Ti2Sn3O10 (P42/mnm)

This crystal was derived from Ti2Sn3O10 (Cmm2) by rearranging the Ti and Sn atoms into a pattern of space group P42/mnm.

Structure relaxed by PBE in our DFT code. Also run on that structure: the hybrid HSE06 (VASP). Relaxed separately: the machine-learned potential MACE-MPA-0 and r2SCAN (our DFT code).

Computing times, on virtual CPUs of a shared Intel Xeon (Granite Rapids) server
Method | k-points | One run
PBE (our DFT code) | 4×4×1 | 88 s on 1 CPU
r2SCAN (our DFT code) | 4×4×1 | 56 s on 1 CPU
HSE06 (VASP) | 2×2×1 | not given
MACE-MPA-0 | n/a | under 1 s on 1 CPU
One run is the wall time to compute the 30-atom cell from scratch, at fixed geometry with those k-points, plus any analysis of its bands, orbitals and charges, which differs between methods.

The crystal is tetragonal, P42/mnm (No. 136), with a = 4.758 Å, c = 15.650 Å. Its sites are O 8j (0.203, 0.203, 0.4009), 4f (0.185, 0.185, 0), 8j (0.191, 0.191, 0.1946); Ti 4e (0, 0, 0.0964); Sn 4e (0, 0, 0.2994), 2b (0, 0, 1/2). Ti has 6 O at 1.96 to 2.00 Å; Sn has 6 O at 2.07 to 2.12 Å.

At 0 K, PBE finds no imaginary vibration at the zone centre. In PBE another ordering, of space group P-421m, lies 3 meV/atom lower.

Property | Method and value
Band gap (eV) | PBE gives 1.71, HSE06 gives 3.38, r2SCAN gives 2.26
Formation energy (eV/atom) | PBE gives −2.153, MACE-MPA-0 gives −2.343, r2SCAN gives −2.428
Volume per atom (Å³) | PBE gives 11.81, MACE-MPA-0 gives 11.79, r2SCAN gives 11.42
Bulk modulus (GPa) | PBE gives 186, MACE-MPA-0 gives 177
Harmonic-mean electron mass (m_e) | PBE gives 0.883, r2SCAN gives 0.999
Harmonic-mean hole mass (m_e) | PBE gives 1.59, r2SCAN gives 1.57
Shear modulus (GPa) | PBE gives 93, MACE-MPA-0 gives 89

In PBE the gap is direct; the valence edge is mainly O p; the conduction edge is mainly Ti d. The force field rigid-ion Morse disagrees on the shear modulus, giving 123 GPa.